Crystal record: Rh4As4Te3Se (R3)

Rh4As4Te3Se was derived from IrAsTe (P213) by replacing 25% of the Te by Se in an ordered pattern, then replacing Ir by Rh.

Method
Structure relaxed by HSE06 in the program VASP. Also run on that structure: mBEEF (VASP). Relaxed separately: r2SCAN (VASP) and the machine-learned potential MACE-MPA-0.

Computing times, on virtual CPUs of a shared Intel Xeon server
Method | k-points | One run
HSE06 (VASP) | 3×3×3 | 12 min on 16 CPUs
r2SCAN (VASP) | 4×4×4 | 3.9 min on 2 CPUs
mBEEF (VASP) | 4×4×4 | 4.4 min on 2 CPUs
LAK (VASP) | 4×4×4 | 6.8 min on 2 CPUs
B3PW91 (VASP) | 3×3×3 | 6 min on 16 CPUs
MACE-MPA-0 | n/a | under 1 s on 1 CPU
One run is the wall time to compute the 12-atom cell from scratch, at fixed geometry with those k-points, plus any analysis of its bands, orbitals and charges, which differs between methods. Semilocal runs correct the energies, forces and stresses of HSE06 (VASP) for a coarse k-mesh, and a single run's time leaves them out.

Spin-orbit coupling is left out of the properties listed below, though the crystal holds Te. mBEEF is a meta-GGA that was fitted to molecules, solids and adsorption together. mBEEF typically makes a semiconductor's gap 0.5 eV too narrow. The HSE06 k-mesh is coarse, which can put its gap about 0.05 eV off.

Structure
data_Rh4As4Te3Se
_symmetry_space_group_name_H-M 'R3'
_symmetry_Int_Tables_number 146
_cell_length_a 8.606
_cell_length_b 8.606
_cell_length_c 10.631
_cell_angle_alpha 90
_cell_angle_beta 90
_cell_angle_gamma 120
loop_
_atom_site_label
_atom_site_fract_x
_atom_site_fract_y
_atom_site_fract_z
As1 0 0 0.6155
As2 0.2502 0.2481 0.1265
Se1 0 0 0.3823
Te1 0.4146 0.0859 0.207
Rh1 0 0 0.0106
Rh2 0.1782 0.3363 0.3303

Stability
At 0 K, MACE-MPA-0 finds no imaginary vibration at the zone centre.

Properties
Property | HSE06 | r2SCAN | MACE-MPA-0 | mBEEF
Band gap (eV) | 0.92 | 0.53 | n/a | 0.55
Formation energy (eV/atom) | −0.736 | −0.574 | −0.518 | n/a
Volume per atom (Å³) | 18.94 | 19.38 | 19.84 | n/a
Bulk modulus (GPa) | n/a | n/a | 118 | n/a
Harmonic-mean electron mass (m_e) | 0.352 | 0.405 | n/a | n/a
Harmonic-mean hole mass (m_e) | 0.26 | 0.30 | n/a | n/a

In HSE06 the gap is indirect. The hybrid B3PW91 in the program VASP disagrees on the band gap, giving 1.32 eV.